Monoclinic SrCa5S6 from first principles

This crystal was modelled from SrCa5Te6 (C2/m) by replacing Te by S.

How was it computed?
r2SCAN: meta-GGA DFT (our DFT code), gave the structure
HSE06: hybrid DFT (VASP), relaxed for itself

Computing times, on virtual CPUs of a shared AMD EPYC server
Method | k-points | One run
r2SCAN (our DFT code) | 4×4×4 | 46 s on 1 CPU
rSCAN (VASP) | 4×4×4 | not given
v2-sregTM (VASP) | 4×4×4 | not given
HSE12+SOC (our DFT code) | 2×2×2 | 2.5 min on 2 CPUs
HSE06 (VASP) | 2×2×2 | not given
One run is the wall time to compute the 12-atom cell from scratch, at fixed geometry with those k-points, plus any analysis of its bands, orbitals and charges, which differs between methods. Semilocal runs correct the energies, forces and stresses of HSE12+SOC (our DFT code) and HSE06 (VASP) for a coarse k-mesh, and a single run's time leaves them out.

The formation energy's elemental references include the S8 molecule. For the thermal conductivity, force constants were fitted to randomly displaced supercells, with k-meshes of their own, for the phonons' Boltzmann equation with three-phonon, four-phonon and isotope scattering. The crystal is perfect, ordered and at its 0 K volume, and conduction and scattering by electrons are left out. With r2SCAN or PBEsol, half of about 90 measured crystals came within a fifth and nine in ten within a factor of 2, not counting the softest and most anharmonic, for which no value is given. Heat that tunnels between modes is added, by Wigner's formula. A random alloy can conduct several times less than an ordered one, and tens of times less if its masses differ widely. A learned potential lacks long-range dipole forces, and is typically 10 to 25% from DFT. The HSE06 k-mesh is coarse, which can put its gap about 0.05 eV off.

Where are the atoms?
The crystal is monoclinic (C2/m). Its primitive cell in fractional coordinates:
a, b, c = 7.052, 7.052, 7.05 Å; α, β, γ = 99.6°, 99.6°, 120°
Ca 0.5 0.5 0.5
Ca 0.6669 0.3331 0
Ca 0.3331 0.6669 0
Ca 0.8337 0.1663 0.5
Ca 0.1663 0.8337 0.5
Sr 0 0 0
S 0.2561 0.2561 0.7447
S 0.7439 0.7439 0.2553
S 0.9152 0.5739 0.746
S 0.0848 0.4261 0.254
S 0.4261 0.0848 0.254
S 0.5739 0.9152 0.746

What does the calculation predict?
Property | r2SCAN | HSE06
Band gap (eV) | 2.82 | 3.44
Formation energy (eV/atom) | −2.472 | −2.294
Volume per atom (Å³) | 23.86 | 23.92
Mean lattice thermal conductivity at 300 K (W/(m K)) | 9.59 | n/a

In r2SCAN the gap is indirect; the valence edge is mainly S p; the conduction edge is mainly Ca d.

What is known of its stability?
At 0 K, r2SCAN finds no imaginary vibration at the zone centre.